Relaxed structures: MnFePt2Ni4

In MnFePt2Ni4, one Pt atom in 8 (next to 4 Mn, 6 Ni and 2 Pt) was replaced by Pd, Au or Pb. All runs used one cell of 32 atoms, in which the atoms and the lattice relaxed.

MnFePt2Ni4 (Pmm2), spin-polarized, relaxed in r2SCAN:
{"group": "Pmm2", "cell": {"a": 3.651, "b": 3.713, "c": 7.312}, "sites": [["Fe", "1a", 0, 0, 0.4887], ["Mn", "1a", 0, 0, 0.0099], ["Ni", "1b", 0, 0.5, 0.2654], ["Ni", "1b", 0, 0.5, 0.7347], ["Ni", "1c", 0.5, 0, 0.2646], ["Ni", "1d", 0.5, 0.5, 0.4919], ["Pt", "1c", 0.5, 0, 0.7342], ["Pt", "1d", 0.5, 0.5, 0.0105]]}

MnFePt2Ni4 (Pmm2), spin-polarized, relaxed in PBEsol:
{"group": "Pmm2", "cell": {"a": 3.625, "b": 3.666, "c": 7.254}, "sites": [["Fe", "1a", 0, 0, 0.4885], ["Mn", "1a", 0, 0, 0.01], ["Ni", "1b", 0, 0.5, 0.2639], ["Ni", "1b", 0, 0.5, 0.7363], ["Ni", "1c", 0.5, 0, 0.2635], ["Ni", "1d", 0.5, 0.5, 0.4913], ["Pt", "1c", 0.5, 0, 0.7359], ["Pt", "1d", 0.5, 0.5, 0.0105]]}

Pd substituting for Pt (next to 4 Mn, 6 Ni and 2 Pt) in MnFePt2Ni4 (Pmm2), 1 in 8, spin-polarized, relaxed in r2SCAN:
{"group": "Fmm2", "cell": {"a": 7.419, "b": 14.601, "c": 14.624}, "sites": [["Fe", "16e", 0.2499, 0.125, 0.1307], ["Mn", "16e", 0.2499, 0.1248, 0.8701], ["Ni", "4a", 0, 0, 0.1295], ["Ni", "4a", 0, 0, 0.6287], ["Ni", "8b", 0.25, 0.25, 0.2427], ["Ni", "8c", 0, 0.125, 0.0075], ["Ni", "8c", 0, 0.125, 0.2421], ["Ni", "8c", 0, 0.1251, 0.5083], ["Ni", "8c", 0, 0.1251, 0.7423], ["Ni", "8c", 0, 0.2499, 0.1291], ["Ni", "8d", 0.2496, 0, 0.7424], ["Pd", "4a", 0, 0, 0.3698], ["Pt", "4a", 0, 0, 0.8697], ["Pt", "8b", 0.25, 0.25, 0.0078], ["Pt", "8c", 0, 0.2493, 0.3697], ["Pt", "8d", 0.2496, 0, 0.5077]]}

Pd substituting for Pt (next to 4 Mn, 6 Ni and 2 Pt) in MnFePt2Ni4 (Pmm2), 1 in 8, spin-polarized, relaxed in PBEsol:
{"group": "Fmm2", "cell": {"a": 7.327, "b": 14.496, "c": 14.506}, "sites": [["Fe", "16e", 0.2499, 0.125, 0.1308], ["Mn", "16e", 0.2499, 0.1248, 0.87], ["Ni", "4a", 0, 0, 0.1298], ["Ni", "4a", 0, 0, 0.629], ["Ni", "8b", 0.25, 0.25, 0.2433], ["Ni", "8c", 0, 0.125, 0.0067], ["Ni", "8c", 0, 0.125, 0.2428], ["Ni", "8c", 0, 0.1251, 0.7431], ["Ni", "8c", 0, 0.1251, 0.5075], ["Ni", "8c", 0, 0.25, 0.1294], ["Ni", "8d", 0.2497, 0, 0.7431], ["Pd", "4a", 0, 0, 0.3698], ["Pt", "4a", 0, 0, 0.8697], ["Pt", "8b", 0.25, 0.25, 0.007], ["Pt", "8c", 0, 0.2493, 0.3697], ["Pt", "8d", 0.2496, 0, 0.5068]]}

Au substituting for Pt (next to 4 Mn, 6 Ni and 2 Pt) in MnFePt2Ni4 (Pmm2), 1 in 8, spin-polarized, relaxed in r2SCAN:
{"group": "Fmm2", "cell": {"a": 7.448, "b": 14.655, "c": 14.612}, "sites": [["Au", "4a", 0, 0, 0.8808], ["Fe", "16e", 0.2499, 0.1252, 0.6193], ["Mn", "16e", 0.2457, 0.1262, 0.3799], ["Ni", "4a", 0, 0, 0.1207], ["Ni", "4a", 0, 0, 0.6212], ["Ni", "8b", 0.25, 0.25, 0.0076], ["Ni", "8c", 0, 0.1253, 0.2421], ["Ni", "8c", 0, 0.1254, 0.508], ["Ni", "8c", 0, 0.1255, 0.7407], ["Ni", "8c", 0, 0.1259, 0.0089], ["Ni", "8c", 0, 0.25, 0.621], ["Ni", "8d", 0.2481, 0, 0.5082], ["Pt", "4a", 0, 0, 0.3803], ["Pt", "8b", 0.25, 0.25, 0.2419], ["Pt", "8c", 0, 0.2482, 0.8802], ["Pt", "8d", 0.2491, 0, 0.2416]]}

Au substituting for Pt (next to 4 Mn, 6 Ni and 2 Pt) in MnFePt2Ni4 (Pmm2), 1 in 8, spin-polarized, relaxed in PBEsol:
{"group": "Fmm2", "cell": {"a": 7.357, "b": 14.541, "c": 14.494}, "sites": [["Au", "4a", 0, 0, 0.6191], ["Fe", "16e", 0.2499, 0.1252, 0.8809], ["Mn", "16e", 0.2457, 0.1262, 0.1201], ["Ni", "4a", 0, 0, 0.3798], ["Ni", "4a", 0, 0, 0.8789], ["Ni", "8b", 0.25, 0.25, 0.4931], ["Ni", "8c", 0, 0.1253, 0.9929], ["Ni", "8c", 0, 0.1254, 0.2569], ["Ni", "8c", 0, 0.1254, 0.7583], ["Ni", "8c", 0, 0.126, 0.4919], ["Ni", "8c", 0, 0.2499, 0.8793], ["Ni", "8d", 0.2479, 0, 0.9924], ["Pt", "4a", 0, 0, 0.1197], ["Pt", "8b", 0.25, 0.25, 0.2572], ["Pt", "8c", 0, 0.2482, 0.6198], ["Pt", "8d", 0.2488, 0, 0.2576]]}

Pb substituting for Pt (next to 4 Mn, 6 Ni and 2 Pt) in MnFePt2Ni4 (Pmm2), 1 in 8, spin-polarized, relaxed in r2SCAN:
{"group": "Fmm2", "cell": {"a": 7.486, "b": 14.81, "c": 14.594}, "sites": [["Fe", "16e", 0.2499, 0.1256, 0.8807], ["Mn", "16e", 0.2347, 0.1297, 0.1201], ["Ni", "4a", 0, 0, 0.3802], ["Ni", "4a", 0, 0, 0.8775], ["Ni", "8b", 0.25, 0.25, 0.4919], ["Ni", "8c", 0, 0.1259, 0.259], ["Ni", "8c", 0, 0.126, 0.991], ["Ni", "8c", 0, 0.1269, 0.7614], ["Ni", "8c", 0, 0.1274, 0.49], ["Ni", "8c", 0, 0.2498, 0.379], ["Ni", "8d", 0.2429, 0, 0.9903], ["Pb", "4a", 0, 0, 0.6189], ["Pt", "4a", 0, 0, 0.1193], ["Pt", "8b", 0.25, 0.25, 0.2588], ["Pt", "8c", 0, 0.2442, 0.6201], ["Pt", "8d", 0.2461, 0, 0.2588]]}

Pb substituting for Pt (next to 4 Mn, 6 Ni and 2 Pt) in MnFePt2Ni4 (Pmm2), 1 in 8, spin-polarized, relaxed in PBEsol:
{"group": "Fmm2", "cell": {"a": 7.413, "b": 14.678, "c": 14.449}, "sites": [["Fe", "16e", 0.2498, 0.1256, 0.619], ["Mn", "16e", 0.2365, 0.1292, 0.3799], ["Ni", "4a", 0, 0, 0.1193], ["Ni", "4a", 0, 0, 0.6222], ["Ni", "8b", 0.25, 0.25, 0.0072], ["Ni", "8c", 0, 0.126, 0.5077], ["Ni", "8c", 0, 0.126, 0.2424], ["Ni", "8c", 0, 0.1267, 0.7401], ["Ni", "8c", 0, 0.1275, 0.0091], ["Ni", "8c", 0, 0.2499, 0.6207], ["Ni", "8d", 0.2426, 0, 0.509], ["Pb", "4a", 0, 0, 0.8815], ["Pt", "4a", 0, 0, 0.3806], ["Pt", "8b", 0.25, 0.25, 0.2423], ["Pt", "8c", 0, 0.2454, 0.88], ["Pt", "8d", 0.2456, 0, 0.2417]]}
